Relaxed structures: CdIn2Se4

One point defect at a time was put into CdIn2Se4: In-on-Cd antisite; Cd interstitial. The perfect cell has 35 atoms. Its lattice was held, and the atoms relaxed.

CdIn2Se4 (I-4), relaxed in r2SCAN (VASP):
{"group": "I-4", "cell": {"a": 5.942, "c": 11.656}, "sites": [["Cd", "2a", 0, 0, 0], ["In", "2b", 0, 0, 0.5], ["In", "2d", 0, 0.5, 0.75], ["Se", "8g", 0.228, 0.7372, 0.3638]]}

CdIn2Se4 (I-4), relaxed in vdW-DF-C09 (SIESTA):
{"group": "I-4", "cell": {"a": 5.833, "c": 11.636}, "sites": [["Cd", "2a", 0, 0, 0], ["In", "2b", 0, 0, 0.5], ["In", "2d", 0, 0.5, 0.75], ["Se", "8g", 0.2168, 0.7226, 0.3593]]}

A neutral In-on-Cd antisite in CdIn2Se4 (I-4), 35-atom cell, relaxed in r2SCAN (VASP):
{"group": "I-4", "cell": {"a": 13.288, "c": 11.656}, "sites": [["Cd", "8g", 0.1003, 0.3001, 0.5001], ["In", "2a", 0, 0, 0], ["In", "2b", 0, 0, 0.5], ["In", "2c", 0, 0.5, 0.25], ["In", "8g", 0.1007, 0.3028, 0.0026], ["In", "8g", 0.102, 0.7996, 0.7475], ["Se", "8g", 0.0378, 0.1512, 0.3638], ["Se", "8g", 0.0482, 0.6383, 0.6367], ["Se", "8g", 0.0517, 0.6615, 0.1375], ["Se", "8g", 0.0602, 0.1503, 0.8644], ["Se", "8g", 0.2378, 0.7521, 0.3622]]}

A neutral In-on-Cd antisite in CdIn2Se4 (I-4), 35-atom cell, relaxed in PBEsol (GPAW):
{"group": "I-4", "cell": {"a": 13.039, "c": 11.527}, "sites": [["Cd", "8g", 0.0994, 0.3004, 0.5], ["In", "2a", 0, 0, 0], ["In", "2b", 0, 0, 0.5], ["In", "2c", 0, 0.5, 0.25], ["In", "8g", 0.1011, 0.3028, 0.0028], ["In", "8g", 0.1028, 0.8003, 0.7476], ["Se", "8g", 0.0322, 0.154, 0.361], ["Se", "8g", 0.0464, 0.6336, 0.6403], ["Se", "8g", 0.0541, 0.6663, 0.1397], ["Se", "8g", 0.0652, 0.147, 0.862], ["Se", "8g", 0.2327, 0.7555, 0.3598]]}

A neutral In-on-Cd antisite in CdIn2Se4 (I-4), 35-atom cell, relaxed in vdW-DF-C09 (SIESTA):
{"group": "I-4", "cell": {"a": 13.043, "c": 11.636}, "sites": [["Cd", "8g", 0.0998, 0.8005, 0.7494], ["In", "2b", 0, 0, 0.5], ["In", "2c", 0, 0.5, 0.25], ["In", "2d", 0, 0.5, 0.75], ["In", "8g", 0.1013, 0.8033, 0.2533], ["In", "8g", 0.1026, 0.2995, 0.9972], ["Se", "8g", 0.0291, 0.655, 0.6091], ["Se", "8g", 0.0446, 0.1295, 0.8914], ["Se", "8g", 0.0551, 0.1701, 0.392], ["Se", "8g", 0.069, 0.6465, 0.1104], ["Se", "8g", 0.2292, 0.2572, 0.6078]]}

A neutral Cd interstitial in CdIn2Se4 (I-4), 35-atom cell, relaxed in r2SCAN (VASP):
{"group": "I-4", "cell": {"a": 13.288, "c": 11.656}, "sites": [["Cd", "2b", 0, 0, 0.5], ["Cd", "2d", 0, 0.5, 0.75], ["Cd", "8g", 0.1124, 0.795, 0.2398], ["In", "2a", 0, 0, 0], ["In", "2c", 0, 0.5, 0.25], ["In", "8g", 0.0956, 0.795, 0.7594], ["In", "8g", 0.0961, 0.3087, 0.5053], ["Se", "8g", 0.0325, 0.6508, 0.1122], ["Se", "8g", 0.0494, 0.1543, 0.3682], ["Se", "8g", 0.0545, 0.165, 0.8954], ["Se", "8g", 0.0688, 0.6472, 0.6161], ["Se", "8g", 0.2399, 0.2507, 0.1091]]}

A neutral Cd interstitial in CdIn2Se4 (I-4), 35-atom cell, relaxed in PBEsol (GPAW):
{"group": "I-4", "cell": {"a": 13.039, "c": 11.527}, "sites": [["Cd", "2b", 0, 0, 0.5], ["Cd", "2d", 0, 0.5, 0.75], ["Cd", "8g", 0.1142, 0.7938, 0.2397], ["In", "2a", 0, 0, 0], ["In", "2c", 0, 0.5, 0.25], ["In", "8g", 0.0948, 0.7929, 0.7577], ["In", "8g", 0.0978, 0.3108, 0.5081], ["Se", "8g", 0.0274, 0.6537, 0.1098], ["Se", "8g", 0.0487, 0.1554, 0.3685], ["Se", "8g", 0.057, 0.1707, 0.8962], ["Se", "8g", 0.0746, 0.6433, 0.6111], ["Se", "8g", 0.233, 0.2523, 0.1064]]}

A neutral Cd interstitial in CdIn2Se4 (I-4), 35-atom cell, relaxed in vdW-DF-C09 (SIESTA):
{"group": "I-4", "cell": {"a": 13.043, "c": 11.636}, "sites": [["Cd", "2b", 0, 0, 0.5], ["Cd", "2d", 0, 0.5, 0.75], ["Cd", "8g", 0.1146, 0.7926, 0.241], ["In", "2a", 0, 0, 0], ["In", "2c", 0, 0.5, 0.25], ["In", "8g", 0.095, 0.7923, 0.7546], ["In", "8g", 0.1002, 0.3151, 0.5131], ["Se", "8g", 0.0221, 0.6556, 0.1096], ["Se", "8g", 0.0494, 0.1575, 0.3709], ["Se", "8g", 0.0576, 0.1757, 0.8931], ["Se", "8g", 0.0801, 0.6407, 0.6091], ["Se", "8g", 0.2261, 0.2522, 0.1062]]}
